Relaxed structures: In6GaP7

In In6GaP7, every P atom was replaced by As or Sb. Each began in the structure of In6GaP7, and the atoms and the lattice relaxed within its symmetry.

In6GaP7 (R3), relaxed in LDA (VASP):
{"group": "R3", "cell": {"a": 10.788, "c": 9.991}, "sites": [["Ga", "3a", 0, 0, 0.715], ["In", "9b", 0.05, 0.8111, 0.3851], ["In", "9b", 0.1441, 0.4275, 0.71], ["P", "3a", 0, 0, 0.9506], ["P", "9b", 0.0427, 0.8182, 0.6377], ["P", "9b", 0.1452, 0.4286, 0.962]]}

In6GaP7 (R3), relaxed in GAM (VASP):
{"group": "R3", "cell": {"a": 11.005, "c": 10.192}, "sites": [["Ga", "3a", 0, 0, 0.7152], ["In", "9b", 0.0498, 0.8112, 0.3844], ["In", "9b", 0.1435, 0.4273, 0.7106], ["P", "3a", 0, 0, 0.9519], ["P", "9b", 0.0433, 0.8176, 0.6369], ["P", "9b", 0.1449, 0.4286, 0.9624]]}

In6GaP7 (R3), relaxed in r2SCAN+rVV10 (our DFT code):
{"group": "R3", "cell": {"a": 10.885, "c": 10.082}, "sites": [["Ga", "3a", 0, 0, 0.7151], ["In", "9b", 0.0501, 0.8112, 0.3852], ["In", "9b", 0.1441, 0.4275, 0.7099], ["P", "3a", 0, 0, 0.9504], ["P", "9b", 0.0426, 0.8184, 0.6378], ["P", "9b", 0.1452, 0.4286, 0.962]]}

In6GaP7 (R3), relaxed in HSE06 (VASP):
{"group": "R3", "cell": {"a": 10.908, "c": 10.104}, "sites": [["Ga", "3a", 0, 0, 0.7151], ["In", "9b", 0.0499, 0.8111, 0.3849], ["In", "9b", 0.1438, 0.4274, 0.7102], ["P", "3a", 0, 0, 0.9511], ["P", "9b", 0.0429, 0.8179, 0.6374], ["P", "9b", 0.1451, 0.4286, 0.9621]]}

In6GaP7 (R3), relaxed in HISS (our DFT code):
{"group": "R3", "cell": {"a": 10.848, "c": 10.049}, "sites": [["Ga", "3a", 0, 0, 0.715], ["In", "9b", 0.0499, 0.8111, 0.3848], ["In", "9b", 0.1439, 0.4275, 0.7103], ["P", "3a", 0, 0, 0.9511], ["P", "9b", 0.043, 0.8179, 0.6373], ["P", "9b", 0.145, 0.4286, 0.9622]]}

In6GaAs7 (R3), relaxed in GAM (VASP):
{"group": "R3", "cell": {"a": 11.631, "c": 10.768}, "sites": [["As", "3a", 0, 0, 0.9524], ["As", "9b", 0.0435, 0.8173, 0.6367], ["As", "9b", 0.1448, 0.4286, 0.9625], ["Ga", "3a", 0, 0, 0.7151], ["In", "9b", 0.0497, 0.8112, 0.3842], ["In", "9b", 0.1435, 0.4273, 0.7108]]}

In6GaAs7 (R3), relaxed in r2SCAN+rVV10 (our DFT code):
{"group": "R3", "cell": {"a": 11.256, "c": 10.425}, "sites": [["As", "3a", 0, 0, 0.9512], ["As", "9b", 0.0427, 0.8178, 0.6376], ["As", "9b", 0.1452, 0.4287, 0.962], ["Ga", "3a", 0, 0, 0.7152], ["In", "9b", 0.0499, 0.8111, 0.385], ["In", "9b", 0.1439, 0.4274, 0.71]]}

In6GaAs7 (R3), relaxed in HSE06 (VASP):
{"group": "R3", "cell": {"a": 11.3, "c": 10.466}, "sites": [["As", "3a", 0, 0, 0.9519], ["As", "9b", 0.0431, 0.8174, 0.6371], ["As", "9b", 0.145, 0.4287, 0.9622], ["Ga", "3a", 0, 0, 0.715], ["In", "9b", 0.0498, 0.8111, 0.3847], ["In", "9b", 0.1438, 0.4275, 0.7104]]}

In6GaAs7 (R3), relaxed in HISS (our DFT code):
{"group": "R3", "cell": {"a": 11.227, "c": 10.4}, "sites": [["As", "3a", 0, 0, 0.9518], ["As", "9b", 0.0432, 0.8175, 0.6371], ["As", "9b", 0.145, 0.4287, 0.9622], ["Ga", "3a", 0, 0, 0.7151], ["In", "9b", 0.0498, 0.811, 0.3847], ["In", "9b", 0.1438, 0.4275, 0.7104]]}

In6GaAs7 (R3), relaxed in LDA (SIESTA):
{"group": "R3", "cell": {"a": 11.225, "c": 10.394}, "sites": [["As", "3a", 0, 0, 0.9518], ["As", "9b", 0.0431, 0.8175, 0.6372], ["As", "9b", 0.145, 0.4287, 0.9622], ["Ga", "3a", 0, 0, 0.715], ["In", "9b", 0.0497, 0.8109, 0.3848], ["In", "9b", 0.1439, 0.4276, 0.7102]]}

In6GaSb7 (R3), relaxed in LDA (VASP):
{"group": "R3", "cell": {"a": 11.975, "c": 11.087}, "sites": [["Ga", "3a", 0, 0, 0.715], ["In", "9b", 0.0495, 0.8107, 0.3846], ["In", "9b", 0.1438, 0.4277, 0.7104], ["Sb", "3a", 0, 0, 0.9529], ["Sb", "9b", 0.0435, 0.8167, 0.6368], ["Sb", "9b", 0.1448, 0.4288, 0.9623]]}

In6GaSb7 (R3), relaxed in GAM (VASP):
{"group": "R3", "cell": {"a": 12.521, "c": 11.591}, "sites": [["Ga", "3a", 0, 0, 0.7149], ["In", "9b", 0.0495, 0.8109, 0.3841], ["In", "9b", 0.1434, 0.4275, 0.7108], ["Sb", "3a", 0, 0, 0.9534], ["Sb", "9b", 0.0439, 0.8166, 0.6364], ["Sb", "9b", 0.1447, 0.4288, 0.9626]]}

In6GaSb7 (R3), relaxed in r2SCAN+rVV10 (our DFT code):
{"group": "R3", "cell": {"a": 12.083, "c": 11.189}, "sites": [["Ga", "3a", 0, 0, 0.7151], ["In", "9b", 0.0496, 0.8109, 0.3848], ["In", "9b", 0.1438, 0.4276, 0.7102], ["Sb", "3a", 0, 0, 0.9527], ["Sb", "9b", 0.0433, 0.8169, 0.637], ["Sb", "9b", 0.1449, 0.4288, 0.9621]]}

In6GaSb7 (R3), relaxed in HSE06 (VASP):
{"group": "R3", "cell": {"a": 12.131, "c": 11.234}, "sites": [["Ga", "3a", 0, 0, 0.715], ["In", "9b", 0.0494, 0.8108, 0.3845], ["In", "9b", 0.1436, 0.4276, 0.7105], ["Sb", "3a", 0, 0, 0.9532], ["Sb", "9b", 0.0436, 0.8165, 0.6366], ["Sb", "9b", 0.1448, 0.4288, 0.9623]]}

In6GaSb7 (R3), relaxed in HISS (our DFT code):
{"group": "R3", "cell": {"a": 12.052, "c": 11.162}, "sites": [["Ga", "3a", 0, 0, 0.715], ["In", "9b", 0.0495, 0.8108, 0.3844], ["In", "9b", 0.1437, 0.4277, 0.7106], ["Sb", "3a", 0, 0, 0.9531], ["Sb", "9b", 0.0437, 0.8166, 0.6365], ["Sb", "9b", 0.1448, 0.4288, 0.9624]]}

In6GaAs7 (R3), held on the lattice of In6GaP7, relaxed in GAM (VASP):
{"group": "R3", "cell": {"a": 11.005, "c": 10.192}, "sites": [["As", "3a", 0, 0, 0.9518], ["As", "9b", 0.0427, 0.8173, 0.6376], ["As", "9b", 0.145, 0.4291, 0.9617], ["Ga", "3a", 0, 0, 0.7152], ["In", "9b", 0.0492, 0.8106, 0.3853], ["In", "9b", 0.1439, 0.4276, 0.7097]]}

In6GaAs7 (R3), held on the lattice of In6GaP7, relaxed in r2SCAN+rVV10 (our DFT code):
{"group": "R3", "cell": {"a": 10.885, "c": 10.082}, "sites": [["As", "3a", 0, 0, 0.9506], ["As", "9b", 0.0421, 0.8178, 0.6384], ["As", "9b", 0.1455, 0.429, 0.9613], ["Ga", "3a", 0, 0, 0.7151], ["In", "9b", 0.0499, 0.8111, 0.3859], ["In", "9b", 0.1442, 0.4276, 0.7091]]}

In6GaAs7 (R3), held on the lattice of In6GaP7, relaxed in HSE06 (VASP):
{"group": "R3", "cell": {"a": 10.907, "c": 10.103}, "sites": [["As", "3a", 0, 0, 0.9512], ["As", "9b", 0.0425, 0.8176, 0.6379], ["As", "9b", 0.1452, 0.4291, 0.9616], ["Ga", "3a", 0, 0, 0.7151], ["In", "9b", 0.0495, 0.8107, 0.3856], ["In", "9b", 0.144, 0.4277, 0.7095]]}

In6GaAs7 (R3), held on the lattice of In6GaP7, relaxed in HISS (our DFT code):
{"group": "R3", "cell": {"a": 10.848, "c": 10.049}, "sites": [["As", "3a", 0, 0, 0.9512], ["As", "9b", 0.0426, 0.8176, 0.6378], ["As", "9b", 0.1451, 0.429, 0.9617], ["Ga", "3a", 0, 0, 0.715], ["In", "9b", 0.0494, 0.8106, 0.3855], ["In", "9b", 0.1441, 0.4277, 0.7097]]}

In6GaAs7 (R3), held on the lattice of In6GaP7, relaxed in LDA (SIESTA):
{"group": "R3", "cell": {"a": 10.835, "c": 10.034}, "sites": [["As", "3a", 0, 0, 0.9511], ["As", "9b", 0.0423, 0.8175, 0.6382], ["As", "9b", 0.1452, 0.4292, 0.9614], ["Ga", "3a", 0, 0, 0.715], ["In", "9b", 0.0494, 0.8107, 0.3858], ["In", "9b", 0.1441, 0.4277, 0.7092]]}
